TaV5CrGa (Pmm2)

This crystal was derived from V6CrGa (Pm-3) by replacing 16.7% of the V by Ta in an ordered pattern.

r2SCAN: meta-GGA DFT, gave the structure
HSE06: hybrid DFT, relaxed for itself
MACE-MPA-0: machine-learned potential, relaxed for itself

Computing times, on virtual CPUs of a shared AMD EPYC server
Method | k-points | One run
r2SCAN | 9×9×9 | 2.6 min on 1 CPU
HSE06 | 7×7×7 | 1.7 min on 6 CPUs
MACE-MPA-0 | n/a | under 1 s on 1 CPU
One run is the wall time to compute the 8-atom cell from scratch, at fixed geometry with those k-points, plus any analysis of its bands, orbitals and charges, which differs between methods.

The properties listed below are for a state with no moment on Cr. HSE06 tends to make a metal's bands too wide and its moments too large, so a GGA is often nearer to measurement. The density of states is a broadened average over interpolated bands, and can be 20% or more from the value at the Fermi level itself.

The crystal is orthorhombic, Pmm2 (No. 25), with a = 4.767 Å, b = 4.767 Å, c = 4.842 Å. Its sites are Ta 1b (0, 1/2, 0.243); V 1b (0, 1/2, 0.754), 2e (0.243, 0, 0.500), 2h (1/2, 0.240, 0); Cr 1a (0, 0, 0.993); Ga 1d (1/2, 1/2, 0.509).

Formation energy (eV/atom): r2SCAN gives −0.057, HSE06 gives 0.047, MACE-MPA-0 gives −0.071
Volume per atom (Å³): r2SCAN gives 13.75, HSE06 gives 13.58, MACE-MPA-0 gives 13.94
Bulk modulus (GPa): r2SCAN gives 196, MACE-MPA-0 gives 136
Density of states within 0.4 eV of E_F (states/eV per atom): r2SCAN gives 1.02, HSE06 gives 0.74
Shear modulus (GPa): r2SCAN gives 77, MACE-MPA-0 gives 63
Debye temperature from elasticity (K): r2SCAN gives 422, MACE-MPA-0 gives 380

It has no band gap in r2SCAN, and the states at the Fermi level are mainly V d. It has none in HSE06 either.

At 0 K, PBEsol in a DFT program finds no imaginary vibration at the zone centre. Its r2SCAN energy of mixing from V6CrGa and Ta6CrGa in the Pm-3 structure is +39 meV/atom.